Relaxed structures: CsRb2Ag3BiSb

In CsRb2Ag3BiSb, every Cs atom was replaced by Na or K. Each began in the structure of CsRb2Ag3BiSb, and the atoms and the lattice relaxed within its symmetry.

CsRb2Ag3BiSb (R3m), relaxed in PBEsol (VASP):
{"group": "R3m", "cell": {"a": 6.38, "c": 23.03}, "sites": [["Ag", "9b", 0.0013, 0.5007, 0.4985], ["Bi", "3a", 0, 0, 0.2546], ["Cs", "3a", 0, 0, 0.0019], ["Rb", "3a", 0, 0, 0.4158], ["Rb", "3a", 0, 0, 0.5857], ["Sb", "3a", 0, 0, 0.7464]]}

CsRb2Ag3BiSb (R3m), relaxed in optB88-vdW (SIESTA):
{"group": "R3m", "cell": {"a": 6.399, "c": 23.193}, "sites": [["Ag", "9b", 0.0012, 0.5006, 0.4987], ["Bi", "3a", 0, 0, 0.2581], ["Cs", "3a", 0, 0, 0.0014], ["Rb", "3a", 0, 0, 0.4173], ["Rb", "3a", 0, 0, 0.5842], ["Sb", "3a", 0, 0, 0.7429]]}

NaRb2Ag3BiSb (R3m), relaxed in r2SCAN (VASP):
{"group": "R3m", "cell": {"a": 6.336, "c": 23.841}, "sites": [["Ag", "9b", 0.0124, 0.5062, 0.4924], ["Bi", "3a", 0, 0, 0.2438], ["Na", "3a", 0, 0, 0.0514], ["Rb", "3a", 0, 0, 0.4046], ["Rb", "3a", 0, 0, 0.5859], ["Sb", "3a", 0, 0, 0.7372]]}

NaRb2Ag3BiSb (R3m), relaxed in HSE06 (VASP):
{"group": "R3m", "cell": {"a": 6.412, "c": 24.197}, "sites": [["Ag", "9b", 0.1735, 0.347, 0.8411], ["Bi", "3a", 0, 0, 0.7589], ["Na", "3a", 0, 0, 0.9446], ["Rb", "3a", 0, 0, 0.412], ["Rb", "3a", 0, 0, 0.5997], ["Sb", "3a", 0, 0, 0.2614]]}

KRb2Ag3BiSb (R3m), relaxed in r2SCAN (VASP):
{"group": "R3m", "cell": {"a": 6.382, "c": 23.098}, "sites": [["Ag", "9b", 0.1669, 0.3338, 0.8315], ["Bi", "3a", 0, 0, 0.2562], ["K", "3a", 0, 0, 0.0033], ["Rb", "3a", 0, 0, 0.415], ["Rb", "3a", 0, 0, 0.5862], ["Sb", "3a", 0, 0, 0.7449]]}

KRb2Ag3BiSb (R3m), relaxed in HSE06 (VASP):
{"group": "R3m", "cell": {"a": 6.464, "c": 23.225}, "sites": [["Ag", "9b", 0.1668, 0.3336, 0.8351], ["Bi", "3a", 0, 0, 0.7453], ["K", "3a", 0, 0, 0.9971], ["Rb", "3a", 0, 0, 0.4116], ["Rb", "3a", 0, 0, 0.5869], ["Sb", "3a", 0, 0, 0.2539]]}

KRb2Ag3BiSb (R3m), relaxed in optB88-vdW (SIESTA):
{"group": "R3m", "cell": {"a": 6.291, "c": 22.943}, "sites": [["Ag", "9b", 0.1669, 0.3339, 0.8318], ["Bi", "3a", 0, 0, 0.261], ["K", "3a", 0, 0, 0.0022], ["Rb", "3a", 0, 0, 0.4169], ["Rb", "3a", 0, 0, 0.5842], ["Sb", "3a", 0, 0, 0.7404]]}
